Crystal record: ZnLa2O4 (I4/mmm)

ZnLa2O4 was modelled from MgSc2O4 (I4/mmm; itself made from MgLa2O4 by substitution) by replacing Sc by La, then replacing Mg by Zn.

Method
We optimised the atoms and lattice with plane-wave PBEsol in VASP, keeping the symmetry. We then ran PBEsol+U (Quantum ESPRESSO; U = 7.5 eV on Zn 3d with ortho-atomic projectors) on the result. For comparison we relaxed it with the machine-learned potential MACE-MPA-0+D3(BJ).

Computing times, on virtual CPUs of a shared server
Method | k-points | One run
PBEsol (VASP) | 6×6×6 | not given
PBEsol+U (Quantum ESPRESSO) | 6×6×6 | 3.9 min on 1 CPU
r2SCAN (Quantum ESPRESSO) | 6×6×6 | 10 min on 6 CPUs
MACE-MPA-0+D3(BJ) | n/a | under 1 s on 1 CPU
One run is the wall time to compute the 7-atom cell from scratch, at fixed geometry with those k-points, plus any analysis of its bands, orbitals and charges, which differs between methods.

A machine-learned potential finds that this structure, once disturbed, distorts and gains at least 15 meV per atom.

Structure
The crystal is tetragonal (I4/mmm). Its primitive cell in extended XYZ format, in Å:
7
Lattice="2.7515 0 -2.7515 2.7515 0 2.7515 2.7515 -6.2754 0" pbc="T T T"
O 1.376 0 -1.376
O 1.376 0 1.376
O 5.503 -2.283 0
O 2.751 -3.992 0
Zn 0 0 0
La 5.503 -4.558 0
La 2.751 -1.717 0

Zn has 6 O at 1.95 to 2.28 Å.

Stability
At 0 K, PBEsol finds it unstable, with imaginary vibration at the zone centre (down to 35i cm⁻¹).

Properties
Property | Method and value
Band gap (eV) | PBEsol gives 0.39, PBEsol+U gives 1.03
Formation energy (eV/atom) | PBEsol gives −2.851, MACE-MPA-0+D3(BJ) gives −2.989
Volume per atom (Å³) | PBEsol gives 13.57, MACE-MPA-0+D3(BJ) gives 13.73
Bulk modulus (GPa) | PBEsol gives 153, MACE-MPA-0+D3(BJ) gives 145
Harmonic-mean electron mass (m_e) | PBEsol gives 0.559
Harmonic-mean hole mass (m_e) | PBEsol gives 0.67

In PBEsol the gap is indirect; the valence edge is mainly O p and Zn d; the conduction edge is mainly La d.